Monoclinic CsRb3Tl2In2Te4 from first principles

CsRb3Tl2In2Te4 was derived from CsTlTe (P3m1) by making a 2 + 2 superlattice of Tl and In (10-10) planes (on the ordered crystal's own axes), then replacing 75% of the Cs by Rb in an ordered pattern.

Method
r2SCAN: meta-GGA DFT (our DFT code), gave the structure
G0W0@r2SCAN: many-body GW (VASP), at the r2SCAN geometry
PBEsol: plane-wave DFT (our DFT code), relaxed for itself

Computing times, on virtual CPUs of a shared AMD EPYC server
Method | k-points | One run
r2SCAN (our DFT code) | 5×4×2 | 75 s on 2 CPUs
PBEsol (our DFT code) | 5×4×2 | 1.7 min on 1 CPU
DD-r2SCANH (our DFT code) | 3×2×1 | 69 s on 2 CPUs
HSE06 (VASP) | 3×3×1 | not given
G0W0@r2SCAN (VASP) | 3×2×1 | not given
evGW0@r2SCAN (VASP) | 3×2×1 | not given
One run is the wall time to compute the 12-atom cell from scratch, at fixed geometry with those k-points, plus any analysis of its bands, orbitals and charges, which differs between methods. One run of DD-r2SCANH (our DFT code) leaves out the run for its permittivity. Semilocal runs correct the energies, forces and stresses of HSE06 (VASP) for a coarse k-mesh, and a single run's time leaves them out.

The G0W0@r2SCAN k-mesh misses a band edge, which was reached by a step of 0.17 eV along the r2SCAN bands. Spin-orbit coupling is left out of the properties listed below, though the crystal holds Te and Tl.

Structure
Monoclinic, Pm (No. 6), with a = 6.474 Å, b = 4.814 Å, c = 16.602 Å, β = 90.3°
Te 1a (0.401, 0, 0.8344), 1a (0.356, 0, 0.3319), 1b (0.350, 1/2, 0.5848), 1b (0.341, 1/2, 0.0826)
Rb 1a (0.009, 0, 0.9921), 1a (0.002, 0, 0.4993), 1b (0.999, 1/2, 1/4)
Cs 1b (0.986, 1/2, 0.7568)
In 1b (0.593, 1/2, 0.9287), 1a (0.582, 0, 0.6594)
Tl 1b (0.588, 1/2, 0.4172), 1a (0.587, 0, 0.1628)

Properties
Property | Method and value
Band gap (eV) | r2SCAN gives 1.38, G0W0@r2SCAN gives 1.90, PBEsol gives 1.11
Formation energy (eV/atom) | r2SCAN gives −0.754, PBEsol gives −0.570
Volume per atom (Å³) | r2SCAN gives 43.12, PBEsol gives 41.16
Bulk modulus (GPa) | PBEsol gives 15

In r2SCAN the gap is indirect; the valence edge is mainly Te p and In s. The self-consistent evGW0@r2SCAN in the program VASP gives a band gap of 1.94 eV.

Stability
At 0 K, r2SCAN finds a vibration that is very soft or unstable.